BaCa3Pd2O6 (C2)

This crystal was modelled from Sr2PdO3 (Immm) by replacing Sr by Ba, then replacing 75% of the Ba by Ca in an ordered pattern.

Method
The geometry is from r2SCAN (VASP, 520 eV cutoff) under symmetry constraints. Single-point runs followed with the hybrid HSE06 (VASP). Values from PBEsol (VASP) follow a separate relaxation.

Computing times, on virtual CPUs of a shared Intel Xeon server
Method | k-points | One run
r2SCAN (VASP) | 6×6×6 | 3 min on 6 CPUs
PBEsol (VASP) | 6×6×6 | 5.1 min on 2 CPUs
revTPSS (VASP) | 6×6×6 | 11 min on 2 CPUs
HSE06 (VASP) | 4×3×4 | 17 min on 16 CPUs
One run is the wall time to compute the 12-atom cell from scratch, at fixed geometry with those k-points, plus any analysis of its bands, orbitals and charges, which differs between methods.

A machine-learned potential finds that this structure, once disturbed, distorts and gains at least 20 meV per atom.

Structure
Monoclinic, C2 (No. 5), with a = 5.266 Å, b = 12.551 Å, c = 5.273 Å, β = 97.0°
O 2a (0, 0.8368, 0), 2b (0, 0.3297, 1/2), 2b (0, 0.6545, 1/2), 2a (0, 0.1653, 0), 4c (0.212, 0.5071, 0.212)
Ca 2a (0, 0.6494, 0), 2b (0, 0.1486, 1/2), 2a (0, 0.3519, 0)
Ba 2b (0, 0.8525, 1/2)
Pd 2a (0, 0.0014, 0), 2b (0, 0.4959, 1/2)

Ba has 7 O at 2.49 to 2.79 Å; Ca has 7 O at 2.27 to 2.68 Å; Pd has 4 O at 1.99 to 2.09 Å.

Properties
Band gap (eV): r2SCAN gives 0.78, HSE06 gives 2.18, PBEsol gives 0.54
Formation energy (eV/atom): r2SCAN gives −2.288, PBEsol gives −2.149
Volume per atom (Å³): r2SCAN gives 14.41, PBEsol gives 14.09
Harmonic-mean hole mass (m_e): r2SCAN gives 1.75, PBEsol gives 1.88

In r2SCAN the gap is indirect; the valence edge is mainly Pd d and O p; the conduction edge is mainly Pd d.

Stability
At 0 K, the machine-learned potential MACE-MPA-0 finds it unstable, with imaginary vibration at the zone centre (down to 107i cm⁻¹).